Crystal record: Eu2STe (R-3m)

The starting structure is that of EuTe (Fm-3m), with half of the Te replaced by S in one ordered arrangement.

VASP relaxed the cell in PBEsol, with PBE PAW potentials (S, Te, Eu), a 520 eV cutoff, Gaussian smearing of 0.1 eV. That geometry also served for SCAN (VASP). A copy was also relaxed with the machine-learned potential PET-OMat-S.

Computing times, on virtual CPUs of a shared server
Method | k-points | One run
PBEsol (VASP) | 10×10×10 | 6.4 min on 8 CPUs
SCAN (VASP) | 10×10×10 | 18 min on 8 CPUs
PET-OMat-S | n/a | under 1 s on 1 CPU
One run is the wall time to compute the 4-atom cell from scratch, at fixed geometry with those k-points, plus any analysis of its bands, orbitals and charges, which differs between methods.

The density of states is a broadened average over interpolated bands, and can be 20% or more from the value at the Fermi level itself. The orbitals' densities at the program's own Fermi level add up to more than the PBEsol density of states. Two such values in three are over 10% too low, and some by half. The formation energy's elemental references include the S8 molecule. PBEsol: Without U the 4f levels lie too near the Fermi level. SCAN: Without U the 4f levels lie too near the Fermi level. The Fermi velocity is from interpolated bands, which at times puts it 10 to 20% too low. Bulk Eu2STe was computed with parallel spins. At its relaxed geometry under PBEsol, one antiparallel start ends about 30 meV per magnetic atom higher, and no other order was tried.

Property | Method and value
Formation energy (eV/atom) | PBEsol gives −1.946, PET-OMat-S gives −1.912
Spin moment per atom (μB) | PBEsol gives 3.48, SCAN gives 3.50
Volume per atom (Å³) | PBEsol gives 27.59, PET-OMat-S gives 29.89
Bulk modulus (GPa) | PET-OMat-S gives 42
Density of states at E_F (states/eV per atom) | PBEsol gives 0.76, SCAN gives 0.50
Mean Fermi velocity (10⁵ m/s) | PBEsol gives 1.5, SCAN gives 1.6

It has no band gap in PBEsol, and the states at the Fermi level are mainly Eu f.

At 0 K, PET-OMat-S finds no imaginary vibration in a supercell of 16 atoms.

The crystal is trigonal (R-3m). Its primitive cell in fractional coordinates:
a, b, c = 4.252, 4.252, 7.463 Å; α, β, γ = 106.55°, 106.55°, 60°
S 0.5 0.5 0.5
Te 0 0 0
Eu 0.2405 0.2405 0.7216
Eu 0.7595 0.7595 0.2784